Relaxed structures: InN

In InN, every In atom was replaced by Al, Sc, Ti or Ga. Each began in the structure of InN, and the atoms and the lattice relaxed within its symmetry.

InN (Fm-3m), relaxed in MS2 (GPAW):
{"group": "Fm-3m", "cell": {"a": 4.642}, "sites": [["In", "4a", 0, 0, 0], ["N", "4b", 0, 0, 0.5]]}

AlN (Fm-3m), relaxed in MS2 (GPAW):
{"group": "Fm-3m", "cell": {"a": 4.044}, "sites": [["Al", "4a", 0, 0, 0], ["N", "4b", 0, 0, 0.5]]}

ScN (Fm-3m), relaxed in MS2 (GPAW):
{"group": "Fm-3m", "cell": {"a": 4.495}, "sites": [["N", "4b", 0, 0, 0.5], ["Sc", "4a", 0, 0, 0]]}

TiN (Fm-3m), relaxed in MS2 (GPAW):
{"group": "Fm-3m", "cell": {"a": 4.234}, "sites": [["N", "4b", 0, 0, 0.5], ["Ti", "4a", 0, 0, 0]]}

GaN (Fm-3m), relaxed in WC (GPAW):
{"group": "Fm-3m", "cell": {"a": 4.247}, "sites": [["Ga", "4a", 0, 0, 0], ["N", "4b", 0, 0, 0.5]]}

GaN (Fm-3m), relaxed in MS2 (GPAW):
{"group": "Fm-3m", "cell": {"a": 4.239}, "sites": [["Ga", "4a", 0, 0, 0], ["N", "4b", 0, 0, 0.5]]}

ScN (Fm-3m), held on the lattice of InN, relaxed in MS2 (GPAW):
{"group": "Fm-3m", "cell": {"a": 4.642}, "sites": [["N", "4b", 0, 0, 0.5], ["Sc", "4a", 0, 0, 0]]}
